Relaxed structures: Si

Shear strain was applied to pure Si between [1-100] and [11-20]. The strain is the decrease of the right angle between them, in hundredths of a radian. Only the atoms relaxed in the strained cells.

Si (P63/mmc), relaxed in PBEsol (Quantum ESPRESSO):
{"group": "P6_3/mmc", "cell": {"a": 3.824, "c": 6.323}, "sites": [["Si", "4f", "1/3", "2/3", 0.063]]}

Si (P63/mmc), relaxed in RPBE (VASP):
{"group": "P6_3/mmc", "cell": {"a": 3.871, "c": 6.394}, "sites": [["Si", "4f", "1/3", "2/3", 0.0629]]}

Si (P63/mmc), relaxed in LAK (VASP):
{"group": "P6_3/mmc", "cell": {"a": 3.845, "c": 6.361}, "sites": [["Si", "4f", "1/3", "2/3", 0.0631]]}

Si (P63/mmc), relaxed in WC (SIESTA):
{"group": "P6_3/mmc", "cell": {"a": 3.847, "c": 6.358}, "sites": [["Si", "4f", "1/3", "2/3", 0.063]]}

Si (P63/mmc), +0.75% shear strain between [1-100] and [11-20], relaxed in PBEsol (Quantum ESPRESSO):
{"group": "P2_1/m", "cell": {"a": 3.812, "b": 6.323, "c": 3.824, "beta": 119.68}, "sites": [["Si", "4f", 0.3333, 0.563, 0.6673]]}

Si (P63/mmc), +0.75% shear strain between [1-100] and [11-20], relaxed in RPBE (VASP):
{"group": "P2_1/m", "cell": {"a": 3.859, "b": 6.394, "c": 3.871, "beta": 119.68}, "sites": [["Si", "4f", 0.3333, 0.5629, 0.6673]]}

Si (P63/mmc), +0.75% shear strain between [1-100] and [11-20], relaxed in WC (SIESTA):
{"group": "P2_1/m", "cell": {"a": 3.834, "b": 6.358, "c": 3.847, "beta": 119.68}, "sites": [["Si", "4f", 0.3333, 0.563, 0.6673]]}

Si (P63/mmc), +1.5% shear strain between [1-100] and [11-20], relaxed in PBEsol (Quantum ESPRESSO):
{"group": "P2_1/m", "cell": {"a": 3.799, "b": 6.323, "c": 3.824, "beta": 119.35}, "sites": [["Si", "4f", 0.3333, 0.563, 0.668]]}

Si (P63/mmc), +1.5% shear strain between [1-100] and [11-20], relaxed in RPBE (VASP):
{"group": "P2_1/m", "cell": {"a": 3.846, "b": 6.394, "c": 3.871, "beta": 119.35}, "sites": [["Si", "4f", 0.3333, 0.5629, 0.6679]]}

Si (P63/mmc), +1.5% shear strain between [1-100] and [11-20], relaxed in LAK (VASP):
{"group": "P2_1/m", "cell": {"a": 3.82, "b": 6.361, "c": 3.846, "beta": 119.35}, "sites": [["Si", "4f", 0.3333, 0.5631, 0.6678]]}

Si (P63/mmc), +1.5% shear strain between [1-100] and [11-20], relaxed in WC (SIESTA):
{"group": "P2_1/m", "cell": {"a": 3.822, "b": 6.358, "c": 3.847, "beta": 119.35}, "sites": [["Si", "4f", 0.3333, 0.563, 0.668]]}

Si (P63/mmc), +2.25% shear strain between [1-100] and [11-20], relaxed in PBEsol (Quantum ESPRESSO):
{"group": "P2_1/m", "cell": {"a": 3.787, "b": 6.323, "c": 3.824, "beta": 119.03}, "sites": [["Si", "4f", 0.3333, 0.563, 0.6686]]}

Si (P63/mmc), +2.25% shear strain between [1-100] and [11-20], relaxed in RPBE (VASP):
{"group": "P2_1/m", "cell": {"a": 3.834, "b": 6.394, "c": 3.871, "beta": 119.03}, "sites": [["Si", "4f", 0.3333, 0.5629, 0.6684]]}

Si (P63/mmc), +2.25% shear strain between [1-100] and [11-20], relaxed in WC (SIESTA):
{"group": "P2_1/m", "cell": {"a": 3.809, "b": 6.358, "c": 3.847, "beta": 119.03}, "sites": [["Si", "4f", 0.3333, 0.563, 0.6686]]}
